Na4Fe3O6 (C2/m)

The starting structure is that of K4Ni3O6 (C2/m), with Ni replaced by Fe, and K replaced by Na.

VASP relaxed the atoms and the lattice in PBE+U, with PBE PAW potentials (O, Na_pv, Fe_pv), a 520 eV cutoff, Gaussian smearing of 0.05 eV, U = 5.3 eV on Fe d and 4×3×4 k-points along the computed cell's own vectors. r2SCAN was run once at that geometry, with no U, from the same starting spins. The spins are collinear and spin–orbit coupling is left out, so no moment has an orbital part. An atom's moment is the part within a sphere round it, so the atoms' moments needn't add up to the cell's. In a test, such moments on V to Ni lay typically 0.2 to 0.4 μB from measured ordered moments. In a test, a search of spin orders like the one below ended with antiparallel spins for three in four known antiferromagnets, and with parallel ones for seven in eight ferromagnets.

Computing times, on virtual CPUs of a shared Intel Xeon server
Method | k-points | Work | Runs | Total CPU time
PBE+U (VASP) | 4×3×4 | 1 cell of 26 atoms, relaxed | 16 | 11 h
r2SCAN (VASP) | 4×3×4 | 1 cell of 26 atoms, fixed geometry | 1 | 88 min
A total includes any relaxation, mostly from another method's geometry, and further runs for band edges, spin states, other properties or references, whose cells and meshes can differ.

A machine-learned potential finds that the relaxed structure, once disturbed, distorts and gains about 30 meV per atom or more. The PBE+U formation energy is against the pure elements, each relaxed by the same method but with no U on Fe. It includes the fitted corrections of Wang et al. (2021) that the Materials Project uses: −0.687 eV for each O and −2.256 eV for each Fe. In a test on known compounds, such values lay typically 0.05 eV per atom from measured enthalpies, and over 0.18 in one case of ten. It doesn't show whether the crystal is stable against other compounds.

The crystal is monoclinic (C2/m). Its 26-atom cell in fractional coordinates:
a, b, c = 5.859, 8.023, 9.422 Å; α, β, γ = 113.72°, 108.12°, 90°
O 0.6926 0.84 0.8302
O 0.1377 0.84 0.8302
O 0.8074 0.66 0.1698
O 0.3623 0.66 0.1698
O 0.5377 0.75 0.5
O 0.9623 0.75 0.5
O 0.1926 0.34 0.8302
O 0.6377 0.34 0.8302
O 0.3074 0.16 0.1698
O 0.8623 0.16 0.1698
O 0.0377 0.25 0.5
O 0.4623 0.25 0.5
Na 0.1802 0.8299 0.3604
Na 0.3198 0.6701 0.6396
Na 0.4462 0.0916 0.8924
Na 0.0538 0.4084 0.1076
Na 0.6802 0.3299 0.3604
Na 0.8198 0.1701 0.6396
Na 0.9462 0.5916 0.8924
Na 0.5538 0.9084 0.1076
Fe 0 0 0
Fe 0.3347 0.2965 0.6693
Fe 0.1653 0.2035 0.3307
Fe 0.5 0.5 0
Fe 0.8347 0.7965 0.6693
Fe 0.6653 0.7035 0.3307

Spin moments in μB, in the same order of atoms:
PBE+U: 0.05 0.05 −0.05 −0.05 0.00 0.00 −0.05 −0.05 0.05 0.05 0.00 0.00 0.00 0.00 0.00 0.00 0.00 0.00 0.00 0.00 3.67 3.00 −3.00 −3.67 −3.00 3.00
r2SCAN: 0.03 0.03 −0.03 −0.03 0.00 0.00 −0.03 −0.03 0.03 0.03 0.00 0.00 0.00 0.00 0.00 0.00 0.00 0.00 0.00 0.00 3.52 2.75 −2.75 −3.52 −2.75 2.75

Net spin moment of the 26-atom cell: PBE+U gives 0.00 μB, r2SCAN gives 0.00 μB
Formation energy: PBE+U gives −1.592 eV/atom
Volume: PBE+U gives 14.67 Å³ per atom

In PBE+U the state given has antiparallel spins that cancel, and a gap at the computed k-points. Its spins started with sizes of 5 μB on Fe. The cell was doubled to hold this order. The crystal was first relaxed from a start with parallel spins, and two other patterns of signs were then tried at that geometry. The lower lay 26 meV per atom of Fe below the first state, so it was relaxed in its turn and is the one given. The first had parallel spins, with a net moment of 20.00 μB for this cell. An order that wasn't tried may lie lower. The relaxation kept the symmetry of the atoms and their starting spins. Any distortions of under 0.02 Å were then averaged out.